Relaxed structures: Sr2Ti2O3Se3

Hydrostatic pressure was applied to Sr2Ti2O3Se3. The atoms and the lattice relaxed at each pressure.

Sr2Ti2O3Se3 (Cmmm), unstable to distortion according to a learned potential, relaxed in PBE (VASP):
{"group": "Cmmm", "cell": {"a": 7.593, "b": 9.461, "c": 5.215}, "sites": [["O", "2c", 0, 0.5, 0.5], ["O", "4f", 0.25, 0.25, 0.5], ["Se", "2d", 0, 0, 0.5], ["Se", "4i", 0, 0.2718, 0], ["Sr", "4g", 0.2295, 0, 0], ["Ti", "4j", 0, 0.2935, 0.5]]}

Sr2Ti2O3Se3 (Cmmm), at 1.5 GPa, relaxed in PBE (VASP):
{"group": "Cmmm", "cell": {"a": 7.568, "b": 9.411, "c": 5.174}, "sites": [["O", "2c", 0, 0.5, 0.5], ["O", "4f", 0.25, 0.25, 0.5], ["Se", "2d", 0, 0, 0.5], ["Se", "4i", 0, 0.2712, 0], ["Sr", "4g", 0.23, 0, 0], ["Ti", "4j", 0, 0.2931, 0.5]]}

Sr2Ti2O3Se3 (Cmmm), at 3 GPa, relaxed in PBE (VASP):
{"group": "Cmmm", "cell": {"a": 7.546, "b": 9.364, "c": 5.136}, "sites": [["O", "2c", 0, 0.5, 0.5], ["O", "4f", 0.25, 0.25, 0.5], ["Se", "2d", 0, 0, 0.5], ["Se", "4i", 0, 0.2707, 0], ["Sr", "4g", 0.2304, 0, 0], ["Ti", "4j", 0, 0.2927, 0.5]]}

Sr2Ti2O3Se3 (Cmmm), at 4.5 GPa, relaxed in PBE (VASP):
{"group": "Cmmm", "cell": {"a": 7.524, "b": 9.32, "c": 5.102}, "sites": [["O", "2c", 0, 0.5, 0.5], ["O", "4f", 0.25, 0.25, 0.5], ["Se", "2d", 0, 0, 0.5], ["Se", "4i", 0, 0.2702, 0], ["Sr", "4g", 0.2309, 0, 0], ["Ti", "4j", 0, 0.2924, 0.5]]}

Sr2Ti2O3Se3 (Cmmm), at 6 GPa, relaxed in PBE (VASP):
{"group": "Cmmm", "cell": {"a": 7.503, "b": 9.279, "c": 5.07}, "sites": [["O", "2c", 0, 0.5, 0.5], ["O", "4f", 0.25, 0.25, 0.5], ["Se", "2d", 0, 0, 0.5], ["Se", "4i", 0, 0.2696, 0], ["Sr", "4g", 0.2314, 0, 0], ["Ti", "4j", 0, 0.292, 0.5]]}
